Relaxed structures: K2PdNiH6

One point defect at a time was put into K2PdNiH6: K interstitial; Ni interstitial. The perfect cell has 30 atoms. Its lattice was held, and the atoms relaxed.

K2PdNiH6 (P-3m1), relaxed in r2SCAN+rVV10:
{"group": "P-3m1", "cell": {"a": 5.546, "c": 4.964}, "sites": [["H", "6i", 0.126, 0.252, 0.208], ["K", "2d", "1/3", "2/3", 0.756], ["Ni", "1a", 0, 0, 0], ["Pd", "1b", 0, 0, 0.5]]}

A neutral K interstitial in K2PdNiH6 (P-3m1), 30-atom cell, relaxed in r2SCAN:
31
Lattice="2.8034 4.8557 -4.9812 2.8034 -4.8557 -4.9812 -5.6069 0 -4.9812" pbc="T T T"
Pd -0.061 0.027 -12.48
H 0.989 -0.531 -11.119
H -1.065 -0.618 -11.015
H -0.034 1.156 -10.966
Ni -0.003 -0.073 -9.957
H 0.152 -1.427 -9.205
H -1.164 0.507 -8.952
K -0.036 3.375 -8.974
H -2.927 3.648 -9.008
H -1.804 -4.206 -8.903
H 4.474 0.619 -8.899
H 0.988 0.671 -8.902
K -2.687 -1.628 -8.51
Pd -0.157 0.397 -7.486
K 2.436 -1.279 -7.36
K -2.946 1.625 -6.305
K 3.059 1.831 -6.173
K -0.144 -3.239 -6.109
H -0.98 -0.465 -6.116
H 0.779 0.756 -6.096
H 1.707 4.434 -6.132
H 2.765 -3.549 -5.987
H -4.579 -0.503 -6.003
H 1.188 -1.251 -5.308
K 0.008 2.925 -5.225
Ni 2.748 -4.792 -4.994
Ni 0.163 -0.205 -4.963
H -0.899 0.664 -4.112
H 1.109 0.539 -3.852
H -0.176 -1.205 -3.821
Pd -0.101 0.178 -2.516

A neutral K interstitial in K2PdNiH6 (P-3m1), 30-atom cell, relaxed in PBEsol:
31
Lattice="2.7956 4.8421 -4.9449 2.7956 -4.8421 -4.9449 -5.5912 0 -4.9449" pbc="T T T"
Pd -0.059 0.018 -12.392
H -1.051 -0.622 -10.958
H 0.99 -0.546 -11.047
H -0.023 1.15 -10.94
Ni -0.001 -0.064 -9.884
H 0.151 -1.39 -9.066
H -1.165 0.534 -8.887
K -0.029 3.366 -8.917
H -2.918 3.65 -8.892
H -1.804 -4.189 -8.824
H 4.46 0.625 -8.806
H 0.974 0.703 -8.818
K -2.676 -1.612 -8.456
Pd -0.152 0.367 -7.439
K 2.437 -1.272 -7.295
K -2.942 1.624 -6.248
K -0.149 -3.239 -6.089
H -0.999 -0.434 -6.083
H 0.814 0.731 -6.07
K 3.06 1.831 -6.117
H 1.688 4.417 -6.099
H 2.737 -3.537 -5.981
H -4.585 -0.491 -6.011
H 1.164 -1.301 -5.255
K 0.006 2.895 -5.205
Ni 2.727 -4.773 -4.96
Ni 0.164 -0.209 -4.937
H -0.898 0.653 -4.048
H -0.148 -1.2 -3.762
H 1.108 0.54 -3.824
Pd -0.085 0.161 -2.498

A neutral K interstitial in K2PdNiH6 (P-3m1), 30-atom cell, relaxed in r2SCAN+rVV10:
31
Lattice="2.773 4.8029 -4.9636 2.773 -4.8029 -4.9636 -5.5459 0 -4.9636" pbc="T T T"
Pd -0.059 0.019 -12.435
H 0.982 -0.535 -11.078
H -1.065 -0.615 -10.964
H -0.032 1.16 -10.927
Ni -0.005 -0.066 -9.917
H 0.142 -1.416 -9.15
H -2.896 3.59 -8.979
H -1.767 -4.151 -8.872
H -1.169 0.531 -8.924
H 4.406 0.619 -8.865
H 0.998 0.672 -8.873
K -0.039 3.328 -8.938
K -2.665 -1.607 -8.462
Pd -0.16 0.391 -7.458
K 2.42 -1.269 -7.341
K -2.904 1.609 -6.274
K 3.018 1.813 -6.18
K -0.144 -3.199 -6.134
H -0.983 -0.478 -6.093
H 0.773 0.746 -6.071
H 1.682 4.387 -6.114
H 2.734 -3.491 -5.957
H -4.518 -0.496 -5.988
H 1.192 -1.249 -5.29
K 0.013 2.896 -5.191
Ni 2.718 -4.736 -4.975
Ni 0.16 -0.214 -4.944
H -0.911 0.653 -4.096
H -0.162 -1.222 -3.809
H 1.109 0.548 -3.843
Pd -0.096 0.182 -2.509

A neutral Ni interstitial in K2PdNiH6 (P-3m1), 30-atom cell, relaxed in r2SCAN:
31
Lattice="2.8034 4.8557 -4.9812 2.8034 -4.8557 -4.9812 -5.6069 0 -4.9812" pbc="T T T"
Pd 0.03 0.133 -12.425
H -0.808 -0.683 -11.097
H 0.245 1.041 -10.929
H 1.534 -0.964 -10.622
Ni -2.759 -4.83 -9.924
Ni 1.453 -2.398 -9.929
Ni 0.213 -0.265 -9.933
H 0.158 -1.757 -9.254
H 4.532 0.676 -9.077
H -0.931 0.305 -8.894
H -1.768 -4.161 -8.842
K -2.777 -1.66 -8.827
H 1.118 0.435 -8.764
H -2.798 3.725 -8.843
K 0.036 3.271 -8.578
K 2.994 -1.378 -8.059
Pd 0.045 0.026 -7.434
K -2.909 1.424 -6.797
K 0.05 -3.218 -6.276
H -1.026 -0.383 -6.103
H 2.885 -3.672 -6.023
H 1.024 -0.257 -5.973
K 2.867 1.713 -6.037
H 1.856 4.213 -6.026
H -4.444 -0.626 -5.787
H -0.058 1.809 -5.621
Ni -0.118 0.318 -4.936
H -1.437 1.024 -4.252
H -0.159 -0.988 -3.938
H 0.899 0.735 -3.769
Pd 0.055 -0.08 -2.443

A neutral Ni interstitial in K2PdNiH6 (P-3m1), 30-atom cell, relaxed in PBEsol:
31
Lattice="2.7956 4.8421 -4.9449 2.7956 -4.8421 -4.9449 -5.5912 0 -4.9449" pbc="T T T"
Pd 0.04 0.107 -12.333
H -0.819 -0.684 -11.01
H 0.232 1.043 -10.856
H 1.482 -0.965 -10.634
Ni -2.754 -4.817 -9.851
Ni 1.461 -2.386 -9.87
Ni 0.226 -0.262 -9.858
H 0.226 -1.703 -9.088
H 4.562 0.671 -8.895
H -1.73 -4.178 -8.769
H -0.917 0.322 -8.827
H -2.767 3.7 -8.765
K -2.737 -1.663 -8.746
H 1.125 0.463 -8.692
K 0.038 3.266 -8.55
K 2.978 -1.375 -8
Pd 0.045 0.03 -7.378
K -2.9 1.418 -6.738
K 0.046 -3.214 -6.193
H -1.032 -0.414 -6.064
H 2.847 -3.648 -5.99
K 2.827 1.715 -6.004
H 1.812 4.228 -5.987
H -4.478 -0.623 -5.857
H 1.013 -0.281 -5.929
H -0.112 1.744 -5.7
Ni -0.128 0.314 -4.901
H -1.383 1.042 -4.149
H -0.151 -0.987 -3.9
H 0.906 0.735 -3.742
Pd 0.044 -0.057 -2.422

A neutral Ni interstitial in K2PdNiH6 (P-3m1), 30-atom cell, relaxed in r2SCAN+rVV10:
31
Lattice="2.773 4.8029 -4.9636 2.773 -4.8029 -4.9636 -5.5459 0 -4.9636" pbc="T T T"
Pd 0.031 0.141 -12.38
H -0.819 -0.666 -11.049
H 0.231 1.067 -10.889
H 1.52 -0.943 -10.601
Ni -2.73 -4.776 -9.888
Ni 1.439 -2.373 -9.894
Ni 0.207 -0.24 -9.897
H 0.156 -1.724 -9.198
H 4.47 0.677 -9.037
H -0.932 0.339 -8.862
H -1.731 -4.106 -8.813
K -2.748 -1.631 -8.788
H -2.764 3.671 -8.81
H 1.122 0.457 -8.731
K 0.034 3.233 -8.562
K 2.957 -1.378 -8.013
Pd 0.045 0.025 -7.407
K -2.871 1.425 -6.792
K 0.051 -3.181 -6.243
H -1.03 -0.408 -6.082
H 2.849 -3.617 -6.003
H 1.025 -0.295 -5.952
K 2.835 1.684 -6.025
H 1.816 4.16 -6
H -4.386 -0.625 -5.775
H -0.058 1.772 -5.627
Ni -0.113 0.29 -4.919
H -1.422 1.003 -4.22
H -0.147 -1.014 -3.924
H 0.909 0.716 -3.763
Pd 0.052 -0.087 -2.434
